Relaxed structures: Ba2Pd4ZnAs3

One point defect at a time was put into Ba2Pd4ZnAs3: Zn-on-As antisite (4-fold site); Zn-on-As antisite (5-fold site); As-on-Pd antisite (site 1 of 3). The perfect cell has 30 atoms. Its lattice was held, and the atoms relaxed.

A neutral Zn-on-As antisite (4-fold site) in Ba2Pd4ZnAs3 (P-4m2), 30-atom cell, relaxed in r2SCAN:
{"group": "C222", "cell": {"a": 6.39, "b": 19.171, "c": 10.237}, "sites": [["As", "4h", 0, 0.3286, 0.5], ["As", "4k", 0.25, 0.25, 0.12], ["As", "8l", 0.2476, 0.081, 0.8711], ["Ba", "4k", 0.25, 0.25, 0.7547], ["Ba", "8l", 0.2469, 0.4154, 0.2491], ["Pd", "2a", 0, 0, 0], ["Pd", "2b", 0, 0.5, 0], ["Pd", "4g", 0, 0.1617, 0], ["Pd", "4g", 0, 0.3381, 0], ["Pd", "4k", 0.25, 0.25, 0.3765], ["Pd", "8l", 0.2447, 0.4141, 0.6201], ["Zn", "2c", 0, 0.5, 0.5], ["Zn", "2d", 0, 0, 0.5], ["Zn", "4h", 0, 0.1647, 0.5]]}

A neutral Zn-on-As antisite (4-fold site) in Ba2Pd4ZnAs3 (P-4m2), 30-atom cell, relaxed in PBEsol:
{"group": "C222", "cell": {"a": 6.309, "b": 18.927, "c": 10.137}, "sites": [["As", "4h", 0, 0.3287, 0.5], ["As", "4k", 0.25, 0.25, 0.1196], ["As", "8l", 0.2482, 0.0809, 0.8706], ["Ba", "4k", 0.25, 0.25, 0.7536], ["Ba", "8l", 0.2478, 0.4156, 0.2507], ["Pd", "2a", 0, 0, 0], ["Pd", "2b", 0, 0.5, 0], ["Pd", "4g", 0, 0.1615, 0], ["Pd", "4g", 0, 0.3385, 0], ["Pd", "4k", 0.25, 0.25, 0.3736], ["Pd", "8l", 0.2435, 0.4138, 0.6219], ["Zn", "2c", 0, 0.5, 0.5], ["Zn", "2d", 0, 0, 0.5], ["Zn", "4h", 0, 0.1653, 0.5]]}

A neutral Zn-on-As antisite (5-fold site) in Ba2Pd4ZnAs3 (P-4m2), 30-atom cell, relaxed in r2SCAN:
30
Lattice="4.5185 4.5185 0 -9.0371 4.5185 0 0 0 10.237" pbc="T T T"
Pd -2.478 2.298 0.077
Pd -0.043 4.739 0.062
Pd -6.559 6.739 0.077
Pd -4.476 8.817 0.062
As 2.259 4.519 1.187
As -6.78 4.52 1.269
As -2.257 4.517 1.269
Ba 0 2.259 2.532
Ba -4.554 2.279 2.584
Ba -4.483 6.759 2.584
Pd 2.259 4.519 3.831
Pd -6.797 4.549 3.948
Pd -2.24 4.489 3.948
Zn -2.26 2.205 5.113
Zn 2.26 2.314 5.113
As -4.519 4.519 5.116
As 0.037 4.526 5.115
As 4.481 4.511 5.115
Zn -2.259 6.778 5.117
Pd -4.518 2.27 6.298
Pd 0 2.259 6.285
Pd -4.519 6.768 6.298
Ba -2.212 4.478 7.645
Ba -6.826 4.56 7.645
Ba 2.259 4.519 7.725
As -4.58 2.34 8.861
As -4.457 6.697 8.861
Zn 0 2.259 9.229
Pd -4.519 4.519 10.182
Pd -2.259 6.778 10.169

A neutral Zn-on-As antisite (5-fold site) in Ba2Pd4ZnAs3 (P-4m2), 30-atom cell, relaxed in PBEsol:
30
Lattice="4.4611 4.4611 0 -8.9222 4.4611 0 0 0 10.137" pbc="T T T"
Pd -2.452 2.279 0.07
Pd -0.051 4.684 0.055
Pd -6.47 6.644 0.07
Pd -4.41 8.699 0.055
As 2.231 4.461 1.171
As -6.684 4.454 1.276
As -2.238 4.468 1.276
Ba 0 2.231 2.494
Ba -4.438 6.683 2.579
Ba -0.023 6.7 2.579
Pd 2.231 4.461 3.762
Pd -2.211 4.43 3.872
Pd -6.711 4.492 3.872
As -0.035 0.021 5.067
Zn -2.188 2.178 5.065
Zn 2.188 2.283 5.065
As 0.035 4.44 5.067
As -4.461 4.461 5.06
Zn -2.231 6.692 5.066
Pd -4.443 2.23 6.239
Pd -4.479 6.692 6.239
Pd 0 2.231 6.353
Ba -2.187 4.428 7.555
Ba -6.735 4.494 7.555
Ba 2.231 4.461 7.643
As -4.525 2.314 8.763
As -4.397 6.608 8.763
Zn 0 2.231 9.109
Pd -4.461 4.461 10.093
Pd -2.231 6.692 10.083

A neutral As-on-Pd antisite (site 1 of 3) in Ba2Pd4ZnAs3 (P-4m2), 30-atom cell, relaxed in r2SCAN:
{"group": "C222", "cell": {"a": 6.39, "b": 19.171, "c": 10.237}, "sites": [["As", "2a", 0, 0, 0], ["As", "2d", 0, 0, 0.5], ["As", "4h", 0, 0.3312, 0.5], ["As", "4k", 0.25, 0.25, 0.1226], ["As", "8l", 0.234, 0.413, 0.8632], ["Ba", "4k", 0.25, 0.25, 0.7539], ["Ba", "8l", 0.2461, 0.0832, 0.2513], ["Pd", "2b", 0, 0.5, 0], ["Pd", "4g", 0, 0.1582, 0], ["Pd", "4g", 0, 0.3342, 0], ["Pd", "4k", 0.25, 0.25, 0.3767], ["Pd", "8l", 0.2493, 0.0845, 0.6118], ["Zn", "2c", 0, 0.5, 0.5], ["Zn", "4h", 0, 0.1702, 0.5]]}

A neutral As-on-Pd antisite (site 1 of 3) in Ba2Pd4ZnAs3 (P-4m2), 30-atom cell, relaxed in PBEsol:
{"group": "C222", "cell": {"a": 6.309, "b": 18.927, "c": 10.137}, "sites": [["As", "2a", 0, 0, 0], ["As", "2d", 0, 0, 0.5], ["As", "4h", 0, 0.332, 0.5], ["As", "4k", 0.25, 0.25, 0.1243], ["As", "8l", 0.2337, 0.4127, 0.8642], ["Ba", "4k", 0.25, 0.25, 0.7509], ["Ba", "8l", 0.2458, 0.0831, 0.252], ["Pd", "2b", 0, 0.5, 0], ["Pd", "4g", 0, 0.1604, 0], ["Pd", "4g", 0, 0.3327, 0], ["Pd", "4k", 0.25, 0.25, 0.376], ["Pd", "8l", 0.2494, 0.0841, 0.6157], ["Zn", "2c", 0, 0.5, 0.5], ["Zn", "4h", 0, 0.1692, 0.5]]}
